Relaxed structures: Hg2Cd4S3Se3

Hydrostatic pressure was applied to Hg2Cd4S3Se3. The atoms and the lattice relaxed at each pressure.

Hg2Cd4S3Se3 (P3m1), at 1 GPa, relaxed in HSE06 (VASP):
{"group": "P3m1", "cell": {"a": 4.24, "c": 20.765}, "sites": [["Cd", "1a", 0, 0, 0.6744], ["Cd", "1b", "1/3", "2/3", 0.5016], ["Cd", "1c", "2/3", "1/3", 0.1676], ["Cd", "1c", "2/3", "1/3", 0.8336], ["Hg", "1a", 0, 0, 0.3283], ["Hg", "1b", "1/3", "2/3", 0.9945], ["S", "1a", 0, 0, 0.7965], ["S", "1c", "2/3", "1/3", 0.2898], ["S", "1c", "2/3", "1/3", 0.9561], ["Se", "1a", 0, 0, 0.4563], ["Se", "1b", "1/3", "2/3", 0.1225], ["Se", "1b", "1/3", "2/3", 0.6289]]}

Hg2Cd4S3Se3 (P3m1), at 1 GPa, relaxed in PBEsol (GPAW):
{"group": "P3m1", "cell": {"a": 4.199, "c": 20.551}, "sites": [["Cd", "1a", 0, 0, 0.6748], ["Cd", "1b", "1/3", "2/3", 0.5023], ["Cd", "1c", "2/3", "1/3", 0.1676], ["Cd", "1c", "2/3", "1/3", 0.8328], ["Hg", "1a", 0, 0, 0.3284], ["Hg", "1b", "1/3", "2/3", 0.9939], ["S", "1a", 0, 0, 0.7967], ["S", "1c", "2/3", "1/3", 0.2895], ["S", "1c", "2/3", "1/3", 0.955], ["Se", "1a", 0, 0, 0.4571], ["Se", "1b", "1/3", "2/3", 0.1226], ["Se", "1b", "1/3", "2/3", 0.6294]]}

Hg2Cd4S3Se3 (P3m1), at 1 GPa, relaxed in r2SCAN (VASP):
{"group": "P3m1", "cell": {"a": 4.241, "c": 20.739}, "sites": [["Cd", "1a", 0, 0, 0.6745], ["Cd", "1b", "1/3", "2/3", 0.5018], ["Cd", "1c", "2/3", "1/3", 0.1675], ["Cd", "1c", "2/3", "1/3", 0.8333], ["Hg", "1a", 0, 0, 0.3282], ["Hg", "1b", "1/3", "2/3", 0.9942], ["S", "1a", 0, 0, 0.7968], ["S", "1c", "2/3", "1/3", 0.2897], ["S", "1c", "2/3", "1/3", 0.9558], ["Se", "1a", 0, 0, 0.4566], ["Se", "1b", "1/3", "2/3", 0.1226], ["Se", "1b", "1/3", "2/3", 0.6291]]}

Hg2Cd4S3Se3 (P3m1), at 2 GPa, relaxed in HSE06 (VASP):
{"group": "P3m1", "cell": {"a": 4.217, "c": 20.653}, "sites": [["Cd", "1a", 0, 0, 0.6745], ["Cd", "1b", "1/3", "2/3", 0.5016], ["Cd", "1c", "2/3", "1/3", 0.1676], ["Cd", "1c", "2/3", "1/3", 0.8335], ["Hg", "1a", 0, 0, 0.3282], ["Hg", "1b", "1/3", "2/3", 0.9944], ["S", "1a", 0, 0, 0.7967], ["S", "1c", "2/3", "1/3", 0.2899], ["S", "1c", "2/3", "1/3", 0.9561], ["Se", "1a", 0, 0, 0.4562], ["Se", "1b", "1/3", "2/3", 0.1225], ["Se", "1b", "1/3", "2/3", 0.6289]]}

Hg2Cd4S3Se3 (P3m1), at 2 GPa, relaxed in PBEsol (GPAW):
{"group": "P3m1", "cell": {"a": 4.177, "c": 20.443}, "sites": [["Cd", "1a", 0, 0, 0.6749], ["Cd", "1b", "1/3", "2/3", 0.5024], ["Cd", "1c", "2/3", "1/3", 0.1676], ["Cd", "1c", "2/3", "1/3", 0.8327], ["Hg", "1a", 0, 0, 0.3283], ["Hg", "1b", "1/3", "2/3", 0.9938], ["S", "1a", 0, 0, 0.7968], ["S", "1c", "2/3", "1/3", 0.2895], ["S", "1c", "2/3", "1/3", 0.955], ["Se", "1a", 0, 0, 0.457], ["Se", "1b", "1/3", "2/3", 0.1225], ["Se", "1b", "1/3", "2/3", 0.6294]]}

Hg2Cd4S3Se3 (P3m1), at 2 GPa, relaxed in r2SCAN (VASP):
{"group": "P3m1", "cell": {"a": 4.218, "c": 20.627}, "sites": [["Cd", "1a", 0, 0, 0.6747], ["Cd", "1b", "1/3", "2/3", 0.5018], ["Cd", "1c", "2/3", "1/3", 0.1675], ["Cd", "1c", "2/3", "1/3", 0.8332], ["Hg", "1a", 0, 0, 0.3281], ["Hg", "1b", "1/3", "2/3", 0.9941], ["S", "1a", 0, 0, 0.7969], ["S", "1c", "2/3", "1/3", 0.2897], ["S", "1c", "2/3", "1/3", 0.9558], ["Se", "1a", 0, 0, 0.4565], ["Se", "1b", "1/3", "2/3", 0.1225], ["Se", "1b", "1/3", "2/3", 0.6291]]}

Hg2Cd4S3Se3 (P3m1), at 3 GPa, relaxed in HSE06 (VASP):
{"group": "P3m1", "cell": {"a": 4.196, "c": 20.547}, "sites": [["Cd", "1a", 0, 0, 0.6746], ["Cd", "1b", "1/3", "2/3", 0.5017], ["Cd", "1c", "2/3", "1/3", 0.1676], ["Cd", "1c", "2/3", "1/3", 0.8335], ["Hg", "1a", 0, 0, 0.3281], ["Hg", "1b", "1/3", "2/3", 0.9942], ["S", "1a", 0, 0, 0.7968], ["S", "1c", "2/3", "1/3", 0.2899], ["S", "1c", "2/3", "1/3", 0.9561], ["Se", "1a", 0, 0, 0.4562], ["Se", "1b", "1/3", "2/3", 0.1224], ["Se", "1b", "1/3", "2/3", 0.6289]]}

Hg2Cd4S3Se3 (P3m1), at 3 GPa, relaxed in PBEsol (GPAW):
{"group": "P3m1", "cell": {"a": 4.157, "c": 20.342}, "sites": [["Cd", "1a", 0, 0, 0.675], ["Cd", "1b", "1/3", "2/3", 0.5024], ["Cd", "1c", "2/3", "1/3", 0.1676], ["Cd", "1c", "2/3", "1/3", 0.8326], ["Hg", "1a", 0, 0, 0.3283], ["Hg", "1b", "1/3", "2/3", 0.9937], ["S", "1a", 0, 0, 0.797], ["S", "1c", "2/3", "1/3", 0.2895], ["S", "1c", "2/3", "1/3", 0.955], ["Se", "1a", 0, 0, 0.457], ["Se", "1b", "1/3", "2/3", 0.1224], ["Se", "1b", "1/3", "2/3", 0.6294]]}

Hg2Cd4S3Se3 (P3m1), at 3 GPa, relaxed in r2SCAN (VASP):
{"group": "P3m1", "cell": {"a": 4.197, "c": 20.522}, "sites": [["Cd", "1a", 0, 0, 0.6748], ["Cd", "1b", "1/3", "2/3", 0.5019], ["Cd", "1c", "2/3", "1/3", 0.1675], ["Cd", "1c", "2/3", "1/3", 0.8332], ["Hg", "1a", 0, 0, 0.328], ["Hg", "1b", "1/3", "2/3", 0.9939], ["S", "1a", 0, 0, 0.7971], ["S", "1c", "2/3", "1/3", 0.2898], ["S", "1c", "2/3", "1/3", 0.9558], ["Se", "1a", 0, 0, 0.4565], ["Se", "1b", "1/3", "2/3", 0.1225], ["Se", "1b", "1/3", "2/3", 0.6291]]}
